Relaxed structures: RbYTl2Cl6

One point defect at a time was put into RbYTl2Cl6: Tl vacancy (site 2 of 2); Y interstitial; Cu interstitial. The perfect cell has 30 atoms. Its lattice was held, and the atoms relaxed.

RbYTl2Cl6 (R3), relaxed in PBEsol:
{"group": "R3", "cell": {"a": 7.727, "c": 19.633}, "sites": [["Cl", "9b", 0.0253, 0.4037, 0.2277], ["Cl", "9b", 0.0726, 0.675, 0.0723], ["Rb", "3a", 0, 0, 0.0007], ["Tl", "3a", 0, 0, 0.2837], ["Tl", "3a", 0, 0, 0.7934], ["Y", "3a", 0, 0, 0.4909]]}

A neutral Tl vacancy (site 2 of 2) in RbYTl2Cl6 (R3), 30-atom cell, spin-polarized, relaxed in PBEsol:
29
Lattice="3.8633 6.6914 0 3.8633 -6.6914 0 0 0 -19.6331" pbc="T T T"
Rb 0 0 -19.399
Cl 5.093 -3.857 -18.49
Cl 1.84 -2.482 -18.49
Cl 4.658 -0.352 -18.49
Tl 3.863 2.23 -17.121
Y 3.863 -2.23 -16.749
Cl 2.368 -3.897 -15.411
Cl 6.055 -2.692 -15.411
Cl 3.168 -0.102 -15.411
Rb 3.863 2.23 -13.053
Cl 4.858 -4.784 -11.519
Cl 1.155 -1.815 -11.519
Cl 5.578 -0.093 -11.519
Tl 3.863 -2.23 -10.397
Y 0 0 -10.005
Cl 3.014 -4.66 -8.527
Cl 6.392 -1.752 -8.527
Cl 2.184 -0.28 -8.527
Tl 3.863 2.23 -7.41
Rb 3.863 -2.23 -6.498
Cl 4.763 0.385 -4.998
Cl 1.816 2.374 -4.998
Cl 5.011 3.932 -4.998
Tl 0 0 -4.03
Y 3.863 2.23 -3.34
Cl 2.412 0.517 -1.988
Cl 6.073 1.83 -1.988
Cl 3.105 4.344 -1.988
Tl 3.863 -2.23 -1.285

A neutral Y interstitial in RbYTl2Cl6 (R3), 30-atom cell, spin-polarized, relaxed in PBEsol:
31
Lattice="3.8633 6.6914 0 3.8633 -6.6914 0 0 0 -19.6331" pbc="T T T"
Rb 0.134 -0.138 -19.45
Tl 2.372 2.712 -18.685
Cl 1.948 -2.57 -18.379
Cl 4.869 -0.292 -18.255
Y 4.735 2.065 -16.871
Cl 3.566 -5.086 -16.752
Y 3.969 -2.328 -16.727
Cl 2.47 3.565 -15.7
Cl 3.903 0.038 -15.18
Cl 1.947 -2.919 -14.981
Tl 0.324 -0.245 -14.145
Rb 4.039 2.161 -12.702
Cl 5.928 -0.167 -11.759
Cl 1.092 1.733 -11.783
Cl 1.271 -1.81 -11.616
Tl 4.08 -2.27 -10.479
Y 0.189 -0.023 -9.997
Cl 2.416 -0.237 -8.65
Cl 3.181 -4.668 -8.637
Cl 6.591 -1.769 -8.586
Tl 4.068 2.227 -7.341
Rb 4.053 -2.246 -6.482
Cl 2.039 2.32 -5.068
Cl 4.98 0.377 -5.029
Cl 5.188 3.924 -5.027
Tl 0.212 0.009 -3.958
Y 4.069 2.204 -3.342
Cl 6.221 1.724 -1.956
Cl 3.333 4.324 -2.011
Cl 2.47 0.78 -1.877
Tl 4.162 -2.465 -1

A neutral Cu interstitial in RbYTl2Cl6 (R3), 30-atom cell, spin-polarized, relaxed in PBEsol:
31
Lattice="3.8633 6.6914 0 3.8633 -6.6914 0 0 0 -19.6331" pbc="T T T"
Cl 4.43 -3.088 -18.893
Rb 3.565 -6.124 -18.832
Tl 3.704 2.915 -18.361
Cl 4.48 0.103 -17.616
Cl 1.317 -1.44 -17.036
Y 3.81 -2.124 -16.457
Cl 2.74 -4.447 -15.944
Cl 2.223 3.357 -15.805
Tl 6.899 -0.623 -14.584
Cl 3.316 -1.188 -14.015
Rb 4.191 1.996 -13.695
Cu 1.304 -0.757 -13
Cl 1.323 1.316 -11.904
Cl 5.703 0.068 -11.525
Cl 4.755 4.351 -11.346
Tl 4.025 -2.366 -10.843
Y 0.114 -0.141 -10.051
Cl 2.437 -0.291 -8.793
Cl 3.203 -4.741 -8.642
Cl 6.517 -1.834 -8.512
Tl 4.029 2.214 -7.508
Rb 3.898 -2.204 -6.665
Cl 5.11 3.953 -4.923
Cl 4.662 0.326 -4.798
Cl 1.749 2.595 -4.783
Tl 0.053 0.081 -3.822
Y 3.867 2.317 -3.268
Tl 3.96 -2.127 -2.045
Cl 6.068 1.939 -1.88
Cl 2.433 0.711 -1.767
Cl 3.251 4.446 -1.825
